Relaxed structures: In3Ga

In In3Ga, every Ga atom was replaced by Al or Pb. Each began in the structure of In3Ga, and the atoms and the lattice relaxed within its symmetry.

In3Al (P4/mmm), unstable to distortion according to a learned potential, relaxed in PBEsol:
{"group": "P4/mmm", "cell": {"a": 3.273, "c": 8.721}, "sites": [["Al", "1b", 0, 0, 0.5], ["In", "1a", 0, 0, 0], ["In", "2h", 0.5, 0.5, 0.27]]}

In3Pb (Cmmm), held on the lattice of In3Ga, relaxed in PBEsol:
{"group": "Cmmm", "cell": {"a": 4.55, "b": 4.919, "c": 8.46}, "sites": [["In", "2a", 0, 0, 0], ["In", "4l", 0, 0.5, 0.2396], ["Pb", "2d", 0, 0, 0.5]]}
